Relaxed structures: Pb3SnSSe3

One point defect at a time was put into Pb3SnSSe3: Sn vacancy; Se interstitial. The perfect cell has 32 atoms. Its lattice was held, and the atoms relaxed.

Pb3SnSSe3 (Amm2), relaxed in HSE06:
{"group": "Amm2", "cell": {"a": 4.294, "b": 12.167, "c": 8.725}, "sites": [["Pb", "2a", 0, 0, 0.5201], ["Pb", "4e", 0.5, 0.2443, 0.7542], ["S", "2b", 0.5, 0, 0.7353], ["Se", "2b", 0.5, 0, 0.2306], ["Se", "4d", 0, 0.2474, 0.997], ["Sn", "2a", 0, 0, 0.0117]]}

A neutral Sn vacancy in Pb3SnSSe3 (Amm2), 32-atom cell, relaxed in HSE06 (doubtful: the cells may differ in a second way, such as a distortion that only some of them made, so their differences needn't come from the stated change):
{"group": "Imm2", "cell": {"a": 12.167, "b": 17.177, "c": 8.725}, "sites": [["Pb", "2a", 0, 0, 0.5022], ["Pb", "2b", 0, 0.5, 0.5103], ["Pb", "4d", 0, 0.2466, 0.5097], ["Pb", "8e", 0.24, 0.1256, 0.243], ["Pb", "8e", 0.2478, 0.1217, 0.756], ["S", "4d", 0, 0.1521, 0.2599], ["S", "4d", 0, 0.3908, 0.203], ["Se", "4c", 0.2353, 0.5, 0.9988], ["Se", "4c", 0.248, 0, 0.0004], ["Se", "4d", 0, 0.1226, 0.7257], ["Se", "4d", 0, 0.3911, 0.7739], ["Se", "8e", 0.2465, 0.2503, 0.0001], ["Sn", "2b", 0, 0.5, 0.0003], ["Sn", "4d", 0, 0.2569, 0.0235]]}

A neutral Sn vacancy in Pb3SnSSe3 (Amm2), 32-atom cell, relaxed in PBEsol:
{"group": "Imm2", "cell": {"a": 12.017, "b": 17.016, "c": 8.515}, "sites": [["Pb", "2a", 0, 0, 0.5038], ["Pb", "2b", 0, 0.5, 0.5026], ["Pb", "4d", 0, 0.25, 0.5012], ["Pb", "8e", 0.2419, 0.1235, 0.2439], ["Pb", "8e", 0.2492, 0.1233, 0.7552], ["S", "4d", 0, 0.141, 0.2521], ["S", "4d", 0, 0.3775, 0.2278], ["Se", "4c", 0.2455, 0.5, 0.9988], ["Se", "4c", 0.2476, 0, 0.9986], ["Se", "4d", 0, 0.1271, 0.7386], ["Se", "4d", 0, 0.3803, 0.7609], ["Se", "8e", 0.2449, 0.2509, 0.9987], ["Sn", "2b", 0, 0.5, 0.0047], ["Sn", "4d", 0, 0.2527, 0.0204]]}

A neutral Sn vacancy in Pb3SnSSe3 (Amm2), 32-atom cell, relaxed in r2SCAN (doubtful: the cells may differ in a second way, such as a distortion that only some of them made, so their differences needn't come from the stated change):
{"group": "Imm2", "cell": {"a": 12.184, "b": 17.191, "c": 8.74}, "sites": [["Pb", "2a", 0, 0, 0.5007], ["Pb", "2b", 0, 0.5, 0.5093], ["Pb", "4d", 0, 0.2471, 0.5104], ["Pb", "8e", 0.2402, 0.1255, 0.2433], ["Pb", "8e", 0.2477, 0.1219, 0.757], ["S", "4d", 0, 0.152, 0.2586], ["S", "4d", 0, 0.3898, 0.2043], ["Se", "4c", 0.2361, 0.5, 0.9988], ["Se", "4c", 0.247, 0, 0.0004], ["Se", "4d", 0, 0.1222, 0.7259], ["Se", "4d", 0, 0.3901, 0.7712], ["Se", "8e", 0.2465, 0.2503, 0], ["Sn", "2b", 0, 0.5, 0.9996], ["Sn", "4d", 0, 0.2568, 0.0244]]}

A neutral Se interstitial in Pb3SnSSe3 (Amm2), 32-atom cell, relaxed in HSE06 (doubtful: the cells may differ in a second way, such as a distortion that only some of them made, so their differences needn't come from the stated change):
33
Lattice="0 0 -8.7254 -8.5886 6.0837 4.3627 8.5886 6.0837 4.3627" pbc="T T T"
Pb -2.108 2.938 -6.444
Pb 2.156 2.976 -6.415
Sn 8.207 6.042 -4.377
Se -4.256 3.037 -4.323
Se -0.001 3.038 -4.285
Sn -3.848 6.042 -4.335
Sn 0.153 6.042 -4.154
Sn 4.203 6.042 -4.118
S -6.42 6.042 -3.64
S 2.163 6.042 -2.292
S -2.146 6.042 -2.183
S 6.361 6.042 -2.215
Pb 2.15 2.93 -2.071
Pb -2.175 3.062 -2.078
Pb -2.175 9.022 -2.078
Pb 2.15 9.153 -2.071
Se -6.434 6.042 -1.421
Se -0.031 2.961 0.039
Pb 4.23 6.042 0.038
Se -0.031 9.122 0.039
Pb 0.095 6.042 0.052
Se -4.288 9.116 0.081
Pb -4.009 6.042 0.222
Pb 8.301 6.042 0.2
Se -6.503 6.042 2.044
Se -1.835 6.042 2.206
Se 6.158 6.042 2.213
Se 2.135 6.042 2.284
Pb -2.108 9.145 2.282
Pb 2.156 9.107 2.31
Se -4.256 9.046 4.402
Se -0.001 9.045 4.44
Se 4.3 9.051 4.443
